Relaxed structures: Ti3Au

In Ti3Au, every Au atom was replaced by Cu, Ag or Hg. Each began in the structure of Ti3Au, and the atoms and the lattice relaxed within its symmetry.

Ti3Cu (Pm-3n), relaxed in rVV10 (VASP):
{"group": "Pm-3n", "cell": {"a": 5.01}, "sites": [["Cu", "2a", 0, 0, 0], ["Ti", "6c", 0, 0.5, 0.25]]}

Ti3Cu (Pm-3n), relaxed in LAK (VASP):
{"group": "Pm-3n", "cell": {"a": 5.046}, "sites": [["Cu", "2a", 0, 0, 0], ["Ti", "6c", 0, 0.5, 0.25]]}

Ti3Ag (Pm-3n), relaxed in rVV10 (VASP):
{"group": "Pm-3n", "cell": {"a": 5.155}, "sites": [["Ag", "2a", 0, 0, 0], ["Ti", "6c", 0, 0.5, 0.25]]}

Ti3Ag (Pm-3n), relaxed in WC (SIESTA):
{"group": "Pm-3n", "cell": {"a": 5.082}, "sites": [["Ag", "2a", 0, 0, 0], ["Ti", "6c", 0, 0.5, 0.25]]}

Ti3Hg (Pm-3n), relaxed in rVV10 (VASP):
{"group": "Pm-3n", "cell": {"a": 5.22}, "sites": [["Hg", "2a", 0, 0, 0], ["Ti", "6c", 0, 0.5, 0.25]]}

Ti3Hg (Pm-3n), relaxed in LAK (VASP):
{"group": "Pm-3n", "cell": {"a": 5.244}, "sites": [["Hg", "2a", 0, 0, 0], ["Ti", "6c", 0, 0.5, 0.25]]}

Ti3Hg (Pm-3n), relaxed in WC (SIESTA):
{"group": "Pm-3n", "cell": {"a": 5.137}, "sites": [["Hg", "2a", 0, 0, 0], ["Ti", "6c", 0, 0.5, 0.25]]}

Ti3Cu (Pm-3n), held on the lattice of Ti3Au, relaxed in rVV10 (VASP):
{"group": "Pm-3n", "cell": {"a": 5.133}, "sites": [["Cu", "2a", 0, 0, 0], ["Ti", "6c", 0, 0.5, 0.25]]}

Ti3Cu (Pm-3n), held on the lattice of Ti3Au, relaxed in LAK (VASP):
{"group": "Pm-3n", "cell": {"a": 5.144}, "sites": [["Cu", "2a", 0, 0, 0], ["Ti", "6c", 0, 0.5, 0.25]]}

Ti3Cu (Pm-3n), held on the lattice of Ti3Au, relaxed in WC (SIESTA):
{"group": "Pm-3n", "cell": {"a": 5.054}, "sites": [["Cu", "2a", 0, 0, 0], ["Ti", "6c", 0, 0.5, 0.25]]}
